Relaxed structures: WMoSe4

One point defect at a time was put into WMoSe4: Se-on-Mo antisite; Se-on-W antisite. The perfect cell has 36 atoms. Its lattice was held, and the atoms relaxed.

A neutral Se-on-Mo antisite in WMoSe4 (P-3m1), 36-atom cell, relaxed in PBE+D3(BJ) (GPAW):
36
Lattice="4.9145 -2.8374 0 -4.9145 -2.8374 0 0 0 -25.4818" pbc="T T T"
Se -3.276 -3.766 -23.989
Se 0 -3.766 -23.989
Se 3.277 -3.766 -23.989
W -1.638 -4.711 -22.303
W 1.639 -4.712 -22.302
W 0.001 -1.874 -22.303
Se -3.276 -3.766 -20.614
Se 0.003 -3.766 -20.619
Se 3.275 -3.766 -20.619
Se -1.451 -4.747 -17.656
Se 1.639 -4.641 -17.67
Se -0.187 -1.91 -17.656
Mo 0.089 -3.755 -15.921
Mo 3.189 -3.755 -15.921
Se 1.639 -1.565 -15.921
Se -1.452 -4.745 -14.186
Se 1.639 -4.634 -14.164
Se -0.186 -1.908 -14.186
Se -3.276 -3.767 -11.246
Se 0.003 -3.767 -11.241
Se 3.274 -3.767 -11.241
Mo -1.638 -4.712 -9.569
Mo 1.639 -4.713 -9.57
Mo 0.001 -1.875 -9.569
Se -3.276 -3.767 -7.894
Se 0 -3.767 -7.895
Se 3.277 -3.767 -7.895
Se -1.638 -4.717 -4.888
Se 1.639 -4.717 -4.888
Se 0 -1.88 -4.888
W -3.276 -3.771 -3.202
W 0 -3.771 -3.202
W 3.277 -3.771 -3.202
Se -1.638 -4.717 -1.516
Se 1.639 -4.717 -1.517
Se 0 -1.88 -1.516

A neutral Se-on-W antisite in WMoSe4 (P-3m1), 36-atom cell, relaxed in PBE+D3(BJ) (GPAW):
36
Lattice="4.9145 -2.8374 0 -4.9145 -2.8374 0 0 0 -25.4818" pbc="T T T"
Se -0.061 -3.751 -24.015
Se 3.357 -3.639 -24.019
Se 1.551 -1.091 -24.019
W -1.624 -4.637 -22.275
Se -2.752 -2.197 -22.276
W -0.075 -1.954 -22.275
Se -0.063 -3.75 -20.532
Se 3.355 -3.64 -20.531
Se 1.551 -1.09 -20.531
Se 1.612 -4.716 -17.584
Se -0.028 -1.882 -17.582
Se 3.251 -1.877 -17.582
Mo -0.026 -3.771 -15.909
Mo 3.249 -3.771 -15.909
Mo 1.612 -0.933 -15.909
Se 1.612 -4.717 -14.234
Se -0.026 -1.879 -14.235
Se 3.25 -1.879 -14.235
Se -0.023 -3.772 -11.23
Se 3.253 -3.772 -11.231
Se 1.615 -0.935 -11.231
Mo 1.615 -4.718 -9.556
Mo -0.023 -1.881 -9.556
Mo 3.253 -1.881 -9.556
Se -0.023 -3.772 -7.883
Se 3.253 -3.772 -7.883
Se 1.615 -0.935 -7.883
Se 1.611 -4.716 -4.875
Se -0.028 -1.878 -4.874
Se 3.249 -1.878 -4.874
W -0.027 -3.77 -3.188
W 3.248 -3.77 -3.188
W 1.61 -0.932 -3.188
Se 1.611 -4.716 -1.5
Se -0.029 -1.88 -1.503
Se 3.25 -1.876 -1.503
